Relaxed structures: SrPt5

One point defect at a time was put into SrPt5: Pt vacancy (6-fold site); Pt vacancy (8-fold site); Ar interstitial. The perfect cell has 36 atoms. Its lattice was held, and the atoms relaxed.

A neutral Pt vacancy (6-fold site) in SrPt5 (P6/mmm), 36-atom cell, relaxed in r2SCAN:
{"group": "P-62m", "cell": {"a": 9.421, "c": 8.744}, "sites": [["Pt", "1b", 0, 0, 0.5], ["Pt", "2c", "1/3", "2/3", 0], ["Pt", "2d", "1/3", "2/3", 0.5], ["Pt", "3f", 0, 0.6649, 0], ["Pt", "3g", 0, 0.67, 0.5], ["Pt", "6i", 0, 0.8361, 0.2478], ["Pt", "12l", 0.1663, 0.6665, 0.25], ["Sr", "3f", 0, 0.3204, 0], ["Sr", "3g", 0, 0.3351, 0.5]]}

A neutral Pt vacancy (6-fold site) in SrPt5 (P6/mmm), 36-atom cell, relaxed in PBEsol:
{"group": "P-62m", "cell": {"a": 9.35, "c": 8.705}, "sites": [["Pt", "1b", 0, 0, 0.5], ["Pt", "2c", "1/3", "2/3", 0], ["Pt", "2d", "1/3", "2/3", 0.5], ["Pt", "3f", 0, 0.664, 0], ["Pt", "3g", 0, 0.6712, 0.5], ["Pt", "6i", 0, 0.836, 0.2471], ["Pt", "12l", 0.1663, 0.6666, 0.2502], ["Sr", "3f", 0, 0.3205, 0], ["Sr", "3g", 0, 0.3355, 0.5]]}

A neutral Pt vacancy (8-fold site) in SrPt5 (P6/mmm), 36-atom cell, relaxed in r2SCAN:
{"group": "Cmmm", "cell": {"a": 9.421, "b": 16.318, "c": 8.744}, "sites": [["Pt", "2d", 0, 0, 0.5], ["Pt", "4e", 0.25, 0.25, 0], ["Pt", "4f", 0.25, 0.25, 0.5], ["Pt", "4i", 0, 0.3305, 0], ["Pt", "4j", 0, 0.3344, 0.5], ["Pt", "8o", 0.1574, 0, 0.2437], ["Pt", "8p", 0.248, 0.4189, 0], ["Pt", "8q", 0.2487, 0.0826, 0.5], ["Pt", "16r", 0.1692, 0.3357, 0.2499], ["Sr", "4l", 0, 0.5, 0.2511], ["Sr", "8n", 0, 0.1688, 0.2497]]}

A neutral Pt vacancy (8-fold site) in SrPt5 (P6/mmm), 36-atom cell, relaxed in PBEsol:
{"group": "Cmmm", "cell": {"a": 9.35, "b": 16.194, "c": 8.705}, "sites": [["Pt", "2d", 0, 0, 0.5], ["Pt", "4e", 0.25, 0.25, 0], ["Pt", "4f", 0.25, 0.25, 0.5], ["Pt", "4i", 0, 0.331, 0], ["Pt", "4j", 0, 0.3344, 0.5], ["Pt", "8o", 0.1577, 0, 0.2441], ["Pt", "8p", 0.2483, 0.4189, 0], ["Pt", "8q", 0.2487, 0.0826, 0.5], ["Pt", "16r", 0.1692, 0.3356, 0.25], ["Sr", "4l", 0, 0.5, 0.2511], ["Sr", "8n", 0, 0.1688, 0.25]]}

A neutral Ar interstitial in SrPt5 (P6/mmm), 36-atom cell, relaxed in r2SCAN:
{"group": "P6/mmm", "cell": {"a": 9.421, "c": 8.744}, "sites": [["Ar", "1b", 0, 0, 0.5], ["Pt", "3f", 0, 0.5, 0], ["Pt", "3g", 0, 0.5, 0.5], ["Pt", "6l", 0.169, 0.3381, 0], ["Pt", "6m", 0.1777, 0.3554, 0.5], ["Pt", "12n", 0, 0.3327, 0.2505], ["Sr", "2e", 0, 0, 0.1928], ["Sr", "4h", "1/3", "2/3", 0.2516]]}

A neutral Ar interstitial in SrPt5 (P6/mmm), 36-atom cell, relaxed in PBEsol:
{"group": "P6/mmm", "cell": {"a": 9.35, "c": 8.705}, "sites": [["Ar", "1b", 0, 0, 0.5], ["Pt", "3f", 0, 0.5, 0], ["Pt", "3g", 0, 0.5, 0.5], ["Pt", "6l", 0.169, 0.3379, 0], ["Pt", "6m", 0.1767, 0.3535, 0.5], ["Pt", "12n", 0, 0.3328, 0.2505], ["Sr", "2e", 0, 0, 0.1932], ["Sr", "4h", "1/3", "2/3", 0.2521]]}
